Relaxed structures: Na2LiRhH6

One point defect at a time was put into Na2LiRhH6: Li vacancy; Na vacancy; Na-on-Rh antisite. The perfect cell has 40 atoms. Its lattice was held, and the atoms relaxed.

Na2LiRhH6 (Fm-3m), relaxed in r2SCAN (VASP):
{"group": "Fm-3m", "cell": {"a": 7.187}, "sites": [["H", "24e", 0, 0, 0.2698], ["Li", "4a", 0, 0, 0], ["Na", "8c", 0.25, 0.25, 0.25], ["Rh", "4b", 0, 0, 0.5]]}

Na2LiRhH6 (Fm-3m), relaxed in WC (GPAW):
{"group": "Fm-3m", "cell": {"a": 7.207}, "sites": [["H", "24e", 0, 0, 0.2705], ["Li", "4a", 0, 0, 0], ["Na", "8c", 0.25, 0.25, 0.25], ["Rh", "4b", 0, 0, 0.5]]}

A neutral Li vacancy in Na2LiRhH6 (Fm-3m), 40-atom cell, spin-polarized, relaxed in r2SCAN (VASP):
{"group": "Pm-3m", "cell": {"a": 7.187}, "sites": [["H", "6e", 0, 0, 0.2696], ["H", "6f", 0.2696, 0.5, 0.5], ["H", "12h", 0, 0.2301, 0.5], ["Li", "3c", 0, 0.5, 0.5], ["Na", "8g", 0.2462, 0.2462, 0.2462], ["Rh", "1b", 0.5, 0.5, 0.5], ["Rh", "3d", 0, 0, 0.5]]}

A neutral Li vacancy in Na2LiRhH6 (Fm-3m), 40-atom cell, spin-polarized, relaxed in PBEsol (VASP):
{"group": "Pm-3m", "cell": {"a": 7.185}, "sites": [["H", "6e", 0, 0, 0.2691], ["H", "6f", 0.2696, 0.5, 0.5], ["H", "12h", 0, 0.2303, 0.5], ["Li", "3c", 0, 0.5, 0.5], ["Na", "8g", 0.2469, 0.2469, 0.2469], ["Rh", "1b", 0.5, 0.5, 0.5], ["Rh", "3d", 0, 0, 0.5]]}

A neutral Li vacancy in Na2LiRhH6 (Fm-3m), 40-atom cell, spin-polarized, relaxed in WC (GPAW):
{"group": "Pm-3m", "cell": {"a": 7.207}, "sites": [["H", "6e", 0, 0, 0.27], ["H", "6f", 0.2704, 0.5, 0.5], ["H", "12h", 0, 0.2295, 0.5], ["Li", "3c", 0, 0.5, 0.5], ["Na", "8g", 0.2466, 0.2466, 0.2466], ["Rh", "1b", 0.5, 0.5, 0.5], ["Rh", "3d", 0, 0, 0.5]]}

A neutral Na vacancy in Na2LiRhH6 (Fm-3m), 40-atom cell, spin-polarized, relaxed in r2SCAN (VASP):
{"group": "P-43m", "cell": {"a": 7.187}, "sites": [["H", "12i", 0.0226, 0.2654, 0.2654], ["H", "12i", 0.2549, 0.2549, 0.4814], ["Li", "4e", 0.2306, 0.2306, 0.7694], ["Na", "1b", 0.5, 0.5, 0.5], ["Na", "3c", 0, 0.5, 0.5], ["Na", "3d", 0, 0, 0.5], ["Rh", "4e", 0.2518, 0.2518, 0.2518]]}

A neutral Na vacancy in Na2LiRhH6 (Fm-3m), 40-atom cell, spin-polarized, relaxed in PBEsol (VASP):
{"group": "P-43m", "cell": {"a": 7.185}, "sites": [["H", "12i", 0.023, 0.2669, 0.2669], ["H", "12i", 0.2555, 0.2555, 0.482], ["Li", "4e", 0.2299, 0.2299, 0.7701], ["Na", "1b", 0.5, 0.5, 0.5], ["Na", "3c", 0, 0.5, 0.5], ["Na", "3d", 0, 0, 0.5], ["Rh", "4e", 0.2521, 0.2521, 0.2521]]}

A neutral Na vacancy in Na2LiRhH6 (Fm-3m), 40-atom cell, spin-polarized, relaxed in WC (GPAW):
{"group": "P-43m", "cell": {"a": 7.207}, "sites": [["H", "12i", 0.024, 0.2665, 0.2665], ["H", "12i", 0.2556, 0.2556, 0.4815], ["Li", "4e", 0.2309, 0.2309, 0.7691], ["Na", "1b", 0.5, 0.5, 0.5], ["Na", "3c", 0, 0.5, 0.5], ["Na", "3d", 0, 0, 0.5], ["Rh", "4e", 0.2523, 0.2523, 0.2523]]}
